Mn2Fe5Zn (I4/mmm)

Mn2Fe5Zn was modelled from Mn2Fe5Al (I4/mmm) by replacing Al by Zn.

Structure relaxed by PBEsol in our DFT code. Relaxed separately: the hybrid HSE12 (our DFT code) and the machine-learned potential MACE-MPA-0.

Computing times, on virtual CPUs of a shared AMD EPYC server
Method | k-points | One run
PBEsol (our DFT code) | 9×9×9 | 77 s on 1 CPU
r2SCAN (our DFT code) | 9×9×9 | 59 s on 1 CPU
HSE12 (our DFT code) | 7×7×7 | 56 s on 12 CPUs
MACE-MPA-0 | n/a | under 1 s on 1 CPU
PBEsol+DMFT (w2dynamics) | 12×12×12 | not given
One run is the wall time to compute the 8-atom cell from scratch, at fixed geometry with those k-points, plus any analysis of its bands, orbitals and charges, which differs between methods. DMFT's k-points and times are for primitive cells, which can have fewer atoms, and one run covers its bands and all the iterations of its loop.

The cell's proportions changed by 33% as it relaxed. The formation energy's elemental references include antiferromagnetic fcc Mn. HSE12 tends to make a metal's bands too wide and its moments too large, so a GGA is often nearer to measurement. HSE12 is a refit of the screened hybrid HSE06, with more exact exchange. Bulk Mn2Fe5Zn was computed with parallel spins. At its relaxed geometry under PBEsol, the lower of two antiparallel starts ends about 20 meV per magnetic atom higher, and no other order was tried.

Property | Method and value
Formation energy (eV/atom) | MACE-MPA-0 gives 0.059
Spin moment per atom (μB) | HSE12 gives 2.95
Volume per atom (Å³) | MACE-MPA-0 gives 11.57
Bulk modulus (GPa) | MACE-MPA-0 gives 144

GAM in the program VASP has no result, as it relaxes the parent to another structure. Dynamical mean-field theory (PBEsol+DMFT in w2dynamics; U = 6.6 eV and J = 0.82 eV on Fe d; U = 6 eV and J = 0.76 eV on Mn d) describes the paramagnet at 600 K. Such results depend on U and J. The paramagnet is a metal whose carriers scatter off the localised d electrons of Fe, so no mass enhancement is given. It has unscreened d moments of up to 1.7 μB.

At 0 K, PBEsol finds no imaginary vibration at the zone centre.

The crystal is tetragonal (I4/mmm). Its primitive cell in JSON:
{"lattice_angstrom": [[0.0, -3.516, 0.0], [-3.516, 0.0, 0.0], [1.758, -1.758, -7.011]], "species": ["Zn", "Mn", "Mn", "Fe", "Fe", "Fe", "Fe", "Fe"], "fractional": [[0.5, 0.5, 0.0], [0.2529, 0.7471, 0.4943], [0.7471, 0.2529, 0.5057], [0.0, 0.0, 0.0], [0.6302, 0.8698, 0.7396], [0.3698, 0.1302, 0.2604], [0.1302, 0.3698, 0.7396], [0.8698, 0.6302, 0.2604]]}